Relaxed structures: WGe2

In WGe2, one W atom in 9 was replaced by Ti, V or Ta. All runs used one cell of 27 atoms, in which the atoms and the lattice relaxed.

WGe2 (I4/mmm), relaxed in r2SCAN+D3(BJ)-ATM:
{"group": "I4/mmm", "cell": {"a": 3.312, "c": 8.16}, "sites": [["Ge", "4e", 0, 0, 0.3376], ["W", "2a", 0, 0, 0]]}

Ti substituting for W in WGe2 (I4/mmm), 1 in 9, relaxed in r2SCAN:
{"group": "I4/mmm", "cell": {"a": 9.974, "c": 8.21}, "sites": [["Ge", "4e", 0, 0, 0.3369], ["Ge", "16m", 0.1674, 0.1674, 0.1618], ["Ge", "16n", 0, 0.3326, 0.3374], ["Ti", "2a", 0, 0, 0], ["W", "8h", 0.1671, 0.1671, 0.5], ["W", "8i", 0, 0.3344, 0]]}

Ti substituting for W in WGe2 (I4/mmm), 1 in 9, relaxed in PBEsol:
{"group": "I4/mmm", "cell": {"a": 9.921, "c": 8.208}, "sites": [["Ge", "4e", 0, 0, 0.3363], ["Ge", "16m", 0.1671, 0.1671, 0.1621], ["Ge", "16n", 0, 0.3326, 0.337], ["Ti", "2a", 0, 0, 0], ["W", "8h", 0.1671, 0.1671, 0.5], ["W", "8i", 0, 0.3344, 0]]}

Ti substituting for W in WGe2 (I4/mmm), 1 in 9, relaxed in r2SCAN+D3(BJ)-ATM:
{"group": "I4/mmm", "cell": {"a": 9.941, "c": 8.187}, "sites": [["Ge", "4e", 0, 0, 0.3366], ["Ge", "16m", 0.1673, 0.1673, 0.1619], ["Ge", "16n", 0, 0.3326, 0.3373], ["Ti", "2a", 0, 0, 0], ["W", "8h", 0.1671, 0.1671, 0.5], ["W", "8i", 0, 0.3344, 0]]}

Ti substituting for W in WGe2 (I4/mmm), 1 in 9, relaxed in HSE06:
{"group": "I4/mmm", "cell": {"a": 9.943, "c": 8.196}, "sites": [["Ge", "4e", 0, 0, 0.3367], ["Ge", "16m", 0.1674, 0.1674, 0.1619], ["Ge", "16n", 0, 0.3325, 0.3373], ["Ti", "2a", 0, 0, 0], ["W", "8h", 0.1672, 0.1672, 0.5], ["W", "8i", 0, 0.3343, 0]]}

V substituting for W in WGe2 (I4/mmm), 1 in 9, relaxed in r2SCAN:
{"group": "I4/mmm", "cell": {"a": 9.95, "c": 8.177}, "sites": [["Ge", "4e", 0, 0, 0.3362], ["Ge", "16m", 0.1653, 0.1653, 0.161], ["Ge", "16n", 0, 0.333, 0.3374], ["V", "2a", 0, 0, 0], ["W", "8h", 0.1668, 0.1668, 0.5], ["W", "8i", 0, 0.3342, 0]]}

V substituting for W in WGe2 (I4/mmm), 1 in 9, relaxed in PBEsol:
{"group": "I4/mmm", "cell": {"a": 9.899, "c": 8.179}, "sites": [["Ge", "4e", 0, 0, 0.3356], ["Ge", "16m", 0.1653, 0.1653, 0.1614], ["Ge", "16n", 0, 0.3329, 0.3369], ["V", "2a", 0, 0, 0], ["W", "8h", 0.1668, 0.1668, 0.5], ["W", "8i", 0, 0.3341, 0]]}

V substituting for W in WGe2 (I4/mmm), 1 in 9, relaxed in r2SCAN+D3(BJ)-ATM:
{"group": "I4/mmm", "cell": {"a": 9.917, "c": 8.155}, "sites": [["Ge", "4e", 0, 0, 0.336], ["Ge", "16m", 0.1653, 0.1653, 0.1611], ["Ge", "16n", 0, 0.333, 0.3372], ["V", "2a", 0, 0, 0], ["W", "8h", 0.1668, 0.1668, 0.5], ["W", "8i", 0, 0.3341, 0]]}

V substituting for W in WGe2 (I4/mmm), 1 in 9, relaxed in HSE06:
{"group": "I4/mmm", "cell": {"a": 9.917, "c": 8.163}, "sites": [["Ge", "4e", 0, 0, 0.3364], ["Ge", "16m", 0.165, 0.165, 0.1609], ["Ge", "16n", 0, 0.333, 0.3372], ["V", "2a", 0, 0, 0], ["W", "8h", 0.1668, 0.1668, 0.5], ["W", "8i", 0, 0.3343, 0]]}

Ta substituting for W in WGe2 (I4/mmm), 1 in 9, relaxed in r2SCAN:
{"group": "I4/mmm", "cell": {"a": 9.988, "c": 8.208}, "sites": [["Ge", "4e", 0, 0, 0.3383], ["Ge", "16m", 0.1677, 0.1677, 0.1625], ["Ge", "16n", 0, 0.3331, 0.3378], ["Ta", "2a", 0, 0, 0], ["W", "8h", 0.1672, 0.1672, 0.5], ["W", "8i", 0, 0.3344, 0]]}

Ta substituting for W in WGe2 (I4/mmm), 1 in 9, relaxed in PBEsol:
{"group": "I4/mmm", "cell": {"a": 9.933, "c": 8.215}, "sites": [["Ge", "4e", 0, 0, 0.3377], ["Ge", "16m", 0.1676, 0.1676, 0.163], ["Ge", "16n", 0, 0.3331, 0.3373], ["Ta", "2a", 0, 0, 0], ["W", "8h", 0.1672, 0.1672, 0.5], ["W", "8i", 0, 0.3343, 0]]}

Ta substituting for W in WGe2 (I4/mmm), 1 in 9, relaxed in r2SCAN+D3(BJ)-ATM:
{"group": "I4/mmm", "cell": {"a": 9.955, "c": 8.186}, "sites": [["Ge", "4e", 0, 0, 0.3381], ["Ge", "16m", 0.1677, 0.1677, 0.1627], ["Ge", "16n", 0, 0.333, 0.3376], ["Ta", "2a", 0, 0, 0], ["W", "8h", 0.1672, 0.1672, 0.5], ["W", "8i", 0, 0.3344, 0]]}

Ta substituting for W in WGe2 (I4/mmm), 1 in 9, relaxed in HSE06:
{"group": "I4/mmm", "cell": {"a": 9.96, "c": 8.19}, "sites": [["Ge", "4e", 0, 0, 0.3381], ["Ge", "16m", 0.1677, 0.1677, 0.1626], ["Ge", "16n", 0, 0.333, 0.3376], ["Ta", "2a", 0, 0, 0], ["W", "8h", 0.1672, 0.1672, 0.5], ["W", "8i", 0, 0.3344, 0]]}
